Relaxed structures: In5AlAs2P4

Biaxial strain was applied to In5AlAs2P4 in the (010) plane. Positive strain is tensile. Indices refer to the conventional cell of the ordered crystal (P1). The atoms and the rest of the lattice relaxed, so that the only stress is the imposed one.

In5AlAs2P4 (P1), -0.5% biaxial strain in the (010) plane, relaxed in HSE06 (VASP):
12
Lattice="4.7332 3.5888 -5.3561 7.9541 0.0002 -0.0016 4.7384 -3.5702 -5.3557" pbc="T T T"
P 9.875 -1.105 -8.409
As 13.687 -0.003 -8.433
Al 11.558 0.037 -7.172
In 7.661 -1.182 -7.103
P 10.937 2.291 -6.723
In 8.747 2.362 -5.396
In 4.773 3.539 -5.362
As 11.942 -1.125 -5.028
P 7.966 0.015 -4.896
In 9.763 -1.159 -3.57
In 5.824 0.041 -3.53
P 2.215 -0.013 -1.347

In5AlAs2P4 (P1), -0.5% biaxial strain in the (010) plane, relaxed in PBEsol (GPAW):
12
Lattice="4.7165 3.5728 -5.3359 7.9234 0 -0.0039 4.7218 -3.5553 -5.3361" pbc="T T T"
P 9.83 -1.104 -8.381
As 13.638 -0.007 -8.406
In 7.633 -1.18 -7.076
Al 11.511 0.037 -7.149
P 10.898 2.289 -6.7
In 8.72 2.351 -5.381
In 4.758 3.522 -5.34
As 11.9 -1.123 -5.006
P 7.938 0.015 -4.879
In 9.728 -1.155 -3.557
In 5.805 0.044 -3.518
P 2.205 -0.015 -1.339

In5AlAs2P4 (P1), -0.5% biaxial strain in the (010) plane, relaxed in r2SCAN (VASP):
12
Lattice="4.7402 3.5906 -5.362 7.962 0.0003 -0.0049 4.7454 -3.5718 -5.3616" pbc="T T T"
P 9.89 -1.102 -8.417
As 13.7 -0.004 -8.443
Al 11.573 0.037 -7.183
In 7.673 -1.181 -7.113
P 10.952 2.289 -6.732
In 8.761 2.363 -5.404
In 4.782 3.541 -5.368
As 11.955 -1.125 -5.04
P 7.974 0.015 -4.901
In 9.774 -1.16 -3.577
In 5.83 0.041 -3.535
P 2.219 -0.013 -1.349

In5AlAs2P4 (P1), +0.5% biaxial strain in the (010) plane, relaxed in HSE06 (VASP):
12
Lattice="4.7762 3.6248 -5.3071 8.034 0.0002 0.0053 4.7814 -3.6061 -5.3067" pbc="T T T"
P 9.971 -1.129 -8.324
As 13.821 0.012 -8.345
Al 11.666 0.035 -7.104
In 7.729 -1.194 -7.043
P 11.041 2.302 -6.652
In 8.825 2.387 -5.347
In 4.813 3.571 -5.317
As 12.062 -1.15 -4.971
P 8.046 0.028 -4.845
In 9.854 -1.168 -3.538
In 5.879 0.039 -3.5
P 2.237 0 -1.33

In5AlAs2P4 (P1), +0.5% biaxial strain in the (010) plane, relaxed in PBEsol (GPAW):
12
Lattice="4.7587 3.609 -5.2835 8.0031 0 0.0038 4.7641 -3.5908 -5.2833" pbc="T T T"
P 9.926 -1.129 -8.29
As 13.771 0.01 -8.311
Al 11.619 0.035 -7.075
In 7.7 -1.191 -7.012
P 11.001 2.299 -6.625
In 8.797 2.378 -5.329
In 4.797 3.554 -5.293
As 12.019 -1.149 -4.945
P 8.017 0.029 -4.825
In 9.818 -1.163 -3.522
In 5.859 0.042 -3.486
P 2.227 -0.001 -1.321

In5AlAs2P4 (P1), +0.5% biaxial strain in the (010) plane, relaxed in r2SCAN (VASP):
12
Lattice="4.7828 3.6267 -5.3119 8.042 0.0003 0.0025 4.7881 -3.6076 -5.3113" pbc="T T T"
As 13.833 0.012 -8.353
P 9.986 -1.127 -8.33
In 7.74 -1.193 -7.051
Al 11.681 0.035 -7.112
P 11.056 2.3 -6.66
In 8.838 2.389 -5.354
In 4.822 3.573 -5.323
As 12.074 -1.149 -4.98
P 8.053 0.029 -4.85
In 9.866 -1.169 -3.544
In 5.885 0.04 -3.503
P 2.24 0 -1.332

In5AlAs2P4 (P1), +1% biaxial strain in the (010) plane, relaxed in HSE06 (VASP):
12
Lattice="4.7976 3.6428 -5.2828 8.074 0.0002 0.009 4.8029 -3.6241 -5.2825" pbc="T T T"
P 10.019 -1.141 -8.282
As 13.887 0.018 -8.302
Al 11.721 0.034 -7.07
In 7.763 -1.2 -7.013
P 11.093 2.308 -6.617
In 8.864 2.4 -5.323
In 4.834 3.588 -5.295
As 12.121 -1.162 -4.942
P 8.085 0.034 -4.82
In 9.9 -1.173 -3.521
In 5.907 0.039 -3.485
P 2.248 0.006 -1.321

In5AlAs2P4 (P1), +1% biaxial strain in the (010) plane, relaxed in PBEsol (GPAW):
12
Lattice="4.7796 3.627 -5.2573 8.0429 0 0.008 4.7851 -3.6086 -5.257" pbc="T T T"
As 13.837 0.018 -8.264
P 9.973 -1.142 -8.244
In 7.733 -1.197 -6.979
Al 11.672 0.034 -7.038
P 11.052 2.305 -6.587
In 8.835 2.391 -5.303
In 4.816 3.57 -5.269
As 12.078 -1.161 -4.914
P 8.056 0.036 -4.797
In 9.863 -1.167 -3.504
In 5.887 0.041 -3.469
P 2.238 0.005 -1.312

In5AlAs2P4 (P1), +1% biaxial strain in the (010) plane, relaxed in r2SCAN (VASP):
12
Lattice="4.8041 3.6448 -5.2869 8.082 0.0003 0.0064 4.8093 -3.6255 -5.2863" pbc="T T T"
P 10.034 -1.139 -8.286
As 13.899 0.019 -8.308
Al 11.735 0.034 -7.077
In 7.774 -1.199 -7.02
P 11.107 2.305 -6.624
In 8.877 2.402 -5.329
In 4.842 3.59 -5.3
As 12.133 -1.161 -4.951
P 8.093 0.035 -4.824
In 9.911 -1.174 -3.527
In 5.913 0.039 -3.488
P 2.251 0.006 -1.323

In5AlAs2P4 (P1), +1% biaxial strain in the (010) plane, other dimensions held, relaxed in HSE06 (VASP):
12
Lattice="4.8022 3.6429 -5.3309 8.074 0.0002 0.0019 4.8075 -3.624 -5.3305" pbc="T T T"
P 10.025 -1.136 -8.363
As 13.894 0.013 -8.385
In 7.772 -1.2 -7.075
Al 11.728 0.035 -7.138
P 11.097 2.313 -6.684
In 8.869 2.399 -5.373
In 4.839 3.589 -5.342
As 12.123 -1.156 -4.995
P 8.089 0.028 -4.869
In 9.905 -1.173 -3.556
In 5.912 0.039 -3.519
P 2.248 0 -1.336

In5AlAs2P4 (P1), +1% biaxial strain in the (010) plane, other dimensions held, relaxed in PBEsol (GPAW):
12
Lattice="4.785 3.6268 -5.3097 8.0429 0 -0.0002 4.7905 -3.6088 -5.3097" pbc="T T T"
As 13.844 0.011 -8.356
P 9.981 -1.136 -8.332
Al 11.68 0.035 -7.112
In 7.743 -1.198 -7.047
P 11.057 2.31 -6.66
In 8.841 2.39 -5.357
In 4.822 3.571 -5.319
As 12.081 -1.155 -4.972
P 8.06 0.029 -4.851
In 9.869 -1.168 -3.542
In 5.893 0.041 -3.506
P 2.238 0 -1.328

In5AlAs2P4 (P1), +1% biaxial strain in the (010) plane, other dimensions held, relaxed in r2SCAN (VASP):
12
Lattice="4.8091 3.6448 -5.337 8.082 0.0003 -0.0012 4.8144 -3.6256 -5.3364" pbc="T T T"
P 10.04 -1.134 -8.37
As 13.906 0.013 -8.395
In 7.782 -1.2 -7.085
Al 11.743 0.035 -7.148
P 11.112 2.31 -6.694
In 8.883 2.401 -5.381
In 4.847 3.591 -5.348
As 12.136 -1.155 -5.006
P 8.097 0.029 -4.875
In 9.916 -1.174 -3.563
In 5.919 0.039 -3.523
P 2.251 0.001 -1.338
